Relaxed structures: Ti2Sn

In Ti2Sn, a fraction x of the Ti atoms was replaced by Hf. Every composition used one cell of 12 atoms with 8 of these sites, and the atoms and the lattice relaxed.

HfTi3Sn2 (Amm2), relaxed in r2SCAN (VASP):
{"group": "Amm2", "cell": {"a": 5.704, "b": 4.824, "c": 8.355}, "sites": [["Hf", "2b", 0.5, 0, 0.6666], ["Sn", "2a", 0, 0, 0.6667], ["Sn", "2b", 0.5, 0, 0.3333], ["Ti", "2a", 0, 0, 0.3334], ["Ti", "4c", 0.2482, 0, 0]]}

HfTi3Sn2 (started in Amm2), relaxed in PBEsol (VASP):
{"group": "P-6m2", "cell": {"a": 4.783, "c": 5.65}, "sites": [["Hf", "1d", "1/3", "2/3", 0.5], ["Sn", "1b", 0, 0, 0.5], ["Sn", "1c", "1/3", "2/3", 0], ["Ti", "1a", 0, 0, 0], ["Ti", "2i", "2/3", "1/3", 0.2481]]}

HfTiSn (P63/mmc), relaxed in r2SCAN (VASP):
{"group": "P6_3/mmc", "cell": {"a": 4.9, "c": 5.771}, "sites": [["Hf", "2c", "1/3", "2/3", 0.25], ["Sn", "2d", "1/3", "2/3", 0.75], ["Ti", "2a", 0, 0, 0]]}

HfTiSn (P63/mmc), relaxed in PBEsol (VASP):
{"group": "P6_3/mmc", "cell": {"a": 4.862, "c": 5.721}, "sites": [["Hf", "2d", "1/3", "2/3", 0.75], ["Sn", "2c", "1/3", "2/3", 0.25], ["Ti", "2a", 0, 0, 0]]}

Hf7TiSn4 (C2/m), relaxed in PBEsol (VASP):
{"group": "C2/m", "cell": {"a": 14.446, "b": 4.934, "c": 8.548, "beta": 126.28}, "sites": [["Hf", "2a", 0, 0, 0], ["Hf", "4i", 0.1239, 0, 0.4576], ["Hf", "4i", 0.1248, 0.5, 0.9578], ["Hf", "4i", 0.2469, 0.5, 0.7469], ["Sn", "4i", 0.1244, 0, 0.7903], ["Sn", "4i", 0.1251, 0.5, 0.2926], ["Ti", "2d", 0, 0.5, 0.5]]}

Hf2Sn (Cmcm), relaxed in r2SCAN (VASP):
{"group": "Cmcm", "cell": {"a": 4.991, "b": 8.641, "c": 5.91}, "sites": [["Hf", "4a", 0, 0, 0], ["Hf", "4c", 0, 0.3334, 0.25], ["Sn", "4c", 0, 0.3333, 0.75]]}

Hf2Sn (Cmcm), relaxed in PBEsol (VASP):
{"group": "Cmcm", "cell": {"a": 4.956, "b": 8.581, "c": 5.861}, "sites": [["Hf", "4a", 0, 0, 0], ["Hf", "4c", 0, 0.3334, 0.25], ["Sn", "4c", 0, 0.3333, 0.75]]}
